Relaxed structures: Ag3Ni2F7

In Ag3Ni2F7 at 16 GPa, every Ni atom was replaced by Be, Cd or Hg. Each began in the structure of Ag3Ni2F7, and the atoms and the lattice relaxed at 16 GPa within its symmetry.

Ag3Ni2F7 (I4/mmm), at 16 GPa, spin-polarized, relaxed in BEEF-vdW (VASP):
{"group": "I4/mmm", "cell": {"a": 3.847, "c": 19.419}, "sites": [["Ag", "2a", 0, 0, 0], ["Ag", "4e", 0, 0, 0.1841], ["F", "2b", 0, 0, 0.5], ["F", "4e", 0, 0, 0.2977], ["F", "8g", 0, 0.5, 0.0954], ["Ni", "4e", 0, 0, 0.3982]]}

Ag3Be2F7 (I4/mmm), at 16 GPa, relaxed in r2SCAN (VASP):
{"group": "I4/mmm", "cell": {"a": 3.442, "c": 19.075}, "sites": [["Ag", "2a", 0, 0, 0], ["Ag", "4e", 0, 0, 0.1954], ["Be", "4e", 0, 0, 0.4052], ["F", "2b", 0, 0, 0.5], ["F", "4e", 0, 0, 0.3156], ["F", "8g", 0, 0.5, 0.0955]]}

Ag3Be2F7 (I4/mmm), at 16 GPa, relaxed in PBEsol (VASP):
{"group": "I4/mmm", "cell": {"a": 3.424, "c": 19.075}, "sites": [["Ag", "2a", 0, 0, 0], ["Ag", "4e", 0, 0, 0.1965], ["Be", "4e", 0, 0, 0.4054], ["F", "2b", 0, 0, 0.5], ["F", "4e", 0, 0, 0.3155], ["F", "8g", 0, 0.5, 0.0956]]}

Ag3Be2F7 (I4/mmm), at 16 GPa, relaxed in BEEF-vdW (VASP):
{"group": "I4/mmm", "cell": {"a": 3.491, "c": 19.417}, "sites": [["Ag", "2a", 0, 0, 0], ["Ag", "4e", 0, 0, 0.1952], ["Be", "4e", 0, 0, 0.4051], ["F", "2b", 0, 0, 0.5], ["F", "4e", 0, 0, 0.3157], ["F", "8g", 0, 0.5, 0.0954]]}

Ag3Cd2F7 (I4/mmm), at 16 GPa, relaxed in r2SCAN (VASP):
{"group": "I4/mmm", "cell": {"a": 4.123, "c": 18.423}, "sites": [["Ag", "2a", 0, 0, 0], ["Ag", "4e", 0, 0, 0.16], ["Cd", "4e", 0, 0, 0.3837], ["F", "2b", 0, 0, 0.5], ["F", "4e", 0, 0, 0.2722], ["F", "8g", 0, 0.5, 0.0849]]}

Ag3Cd2F7 (I4/mmm), at 16 GPa, relaxed in PBEsol (VASP):
{"group": "I4/mmm", "cell": {"a": 4.113, "c": 18.137}, "sites": [["Ag", "2a", 0, 0, 0], ["Ag", "4e", 0, 0, 0.1565], ["Cd", "4e", 0, 0, 0.3817], ["F", "2b", 0, 0, 0.5], ["F", "4e", 0, 0, 0.2691], ["F", "8g", 0, 0.5, 0.083]]}

Ag3Cd2F7 (I4/mmm), at 16 GPa, relaxed in BEEF-vdW (VASP):
{"group": "I4/mmm", "cell": {"a": 4.2, "c": 18.855}, "sites": [["Ag", "2a", 0, 0, 0], ["Ag", "4e", 0, 0, 0.1632], ["Cd", "4e", 0, 0, 0.3854], ["F", "2b", 0, 0, 0.5], ["F", "4e", 0, 0, 0.2749], ["F", "8g", 0, 0.5, 0.0872]]}

Ag3Hg2F7 (I4/mmm), at 16 GPa, relaxed in r2SCAN (VASP):
{"group": "I4/mmm", "cell": {"a": 4.157, "c": 18.298}, "sites": [["Ag", "2a", 0, 0, 0], ["Ag", "4e", 0, 0, 0.1501], ["F", "2b", 0, 0, 0.5], ["F", "4e", 0, 0, 0.2629], ["F", "8g", 0, 0.5, 0.0771], ["Hg", "4e", 0, 0, 0.3762]]}

Ag3Hg2F7 (I4/mmm), at 16 GPa, relaxed in PBEsol (VASP):
{"group": "I4/mmm", "cell": {"a": 4.111, "c": 18.255}, "sites": [["Ag", "2a", 0, 0, 0], ["Ag", "4e", 0, 0, 0.149], ["F", "2b", 0, 0, 0.5], ["F", "4e", 0, 0, 0.2608], ["F", "8g", 0, 0.5, 0.0755], ["Hg", "4e", 0, 0, 0.3742]]}

Ag3Hg2F7 (I4/mmm), at 16 GPa, relaxed in BEEF-vdW (VASP):
{"group": "I4/mmm", "cell": {"a": 4.244, "c": 18.629}, "sites": [["Ag", "2a", 0, 0, 0], ["Ag", "4e", 0, 0, 0.1518], ["F", "2b", 0, 0, 0.5], ["F", "4e", 0, 0, 0.2643], ["F", "8g", 0, 0.5, 0.0787], ["Hg", "4e", 0, 0, 0.3774]]}
